NaMnNO4 (Pnma)

The starting structure is that of NaCuPO4 (P21/c), with Cu replaced by Mn, and P replaced by N.

VASP relaxed the atoms and the lattice in PBE+U, with PBE PAW potentials (N, O, Na_pv, Mn_pv), a 520 eV cutoff, Gaussian smearing of 0.05 eV, U = 3.9 eV on Mn d and 6×3×6 k-points along the computed cell's own vectors. r2SCAN was run once at that geometry, with no U, from the same starting spins. The spins are collinear and spin–orbit coupling is left out, so no moment has an orbital part. An atom's moment is the part within a sphere round it, so the atoms' moments needn't add up to the cell's. In a test, such moments on V to Ni lay typically 0.2 to 0.4 μB from measured ordered moments. In a test, a search of spin orders like the one below ended with antiparallel spins for three in four known antiferromagnets, and with parallel ones for seven in eight ferromagnets.

Computing times, on virtual CPUs of a shared Intel Xeon server
Method | k-points | Work | Runs | Total CPU time
PBE+U (VASP) | 6×3×6 | 1 cell of 28 atoms, relaxed | 6 | 3.8 h
r2SCAN (VASP) | 6×3×6 | 1 cell of 28 atoms, fixed geometry | 1 | 86 min
A total includes any relaxation, mostly from another method's geometry, and further runs for band edges, spin states, other properties or references, whose cells and meshes can differ.

The PBE+U formation energy is against the pure elements, each relaxed by the same method but with no U on Mn. It includes the fitted corrections of Wang et al. (2021) that the Materials Project uses: −0.687 eV for each O and −1.668 eV for each Mn. In a test on known compounds, such values lay typically 0.05 eV per atom from measured enthalpies, and over 0.18 in one case of ten. It doesn't show whether the crystal is stable against other compounds.

Property | Method and value
Net spin moment of the 28-atom cell | PBE+U gives 0.00 μB, r2SCAN gives 0.00 μB
Formation energy | PBE+U gives −1.249 eV/atom
Volume | PBE+U gives 10.59 Å³ per atom

In PBE+U the state given has antiparallel spins that cancel, and a gap at the computed k-points. Its spins started with sizes of 5 μB on Mn. The crystal was first relaxed from a start with parallel spins, and two other patterns of signs were then tried at that geometry. The lower lay 10 meV per atom of Mn below the first state, so it was relaxed in its turn and is the one given. The first had parallel spins, with a net moment of 20.00 μB for this cell. An order that wasn't tried may lie lower. The relaxation kept the symmetry of the atoms and their starting spins. Any distortions of under 0.02 Å were then averaged out. The crystal started in the space group P21/c and ended in Pnma. That change may belong to this one state at 0 K, and need not be seen in a sample.

The crystal is orthorhombic (Pnma). Its 28-atom cell in JSON:
{"lattice_angstrom": [[4.9287, 0.0, -0.3662], [0.0, 8.6936, 0.0], [-4.4174, 0.0, 7.2468]], "species": ["N", "N", "N", "N", "O", "O", "O", "O", "O", "O", "O", "O", "O", "O", "O", "O", "O", "O", "O", "O", "Na", "Na", "Na", "Na", "Mn", "Mn", "Mn", "Mn"], "fractional": [[0.2247, 0.6746, 0.25], [0.7753, 0.1746, 0.25], [0.7753, 0.3254, 0.75], [0.2247, 0.8254, 0.75], [0.9313, 0.6333, 0.0863], [0.0687, 0.3667, 0.9137], [0.0687, 0.1333, 0.4137], [0.4919, 0.6171, 0.25], [0.7412, 0.3667, 0.5863], [0.9313, 0.8667, 0.5863], [0.2588, 0.6333, 0.4137], [0.5081, 0.1171, 0.25], [0.5081, 0.3829, 0.75], [0.2365, 0.6526, 0.75], [0.4919, 0.8829, 0.75], [0.2365, 0.8474, 0.25], [0.7412, 0.1333, 0.0863], [0.2588, 0.8667, 0.9137], [0.7635, 0.1526, 0.75], [0.7635, 0.3474, 0.25], [0.7406, 0.6529, 0.75], [0.7406, 0.8471, 0.25], [0.2594, 0.1529, 0.75], [0.2594, 0.3471, 0.25], [0.5, 0.0, 0.5], [0.0, 0.5, 0.5], [0.0, 0.0, 0.0], [0.5, 0.5, 0.0]]}

Spin moments in μB, in the same order of atoms:
PBE+U: 0.00 0.00 0.00 0.00 0.02 0.02 0.02 0.00 −0.02 0.02 −0.02 0.00 0.00 0.00 0.00 0.00 −0.02 −0.02 0.00 0.00 0.00 0.00 0.00 0.00 4.62 −4.62 −4.62 4.62
r2SCAN: 0.00 0.00 0.00 0.00 0.03 0.03 0.03 0.00 −0.03 0.03 −0.03 0.00 0.00 0.00 0.00 0.00 −0.03 −0.03 0.00 0.00 0.00 0.00 0.00 0.00 4.54 −4.54 −4.54 4.54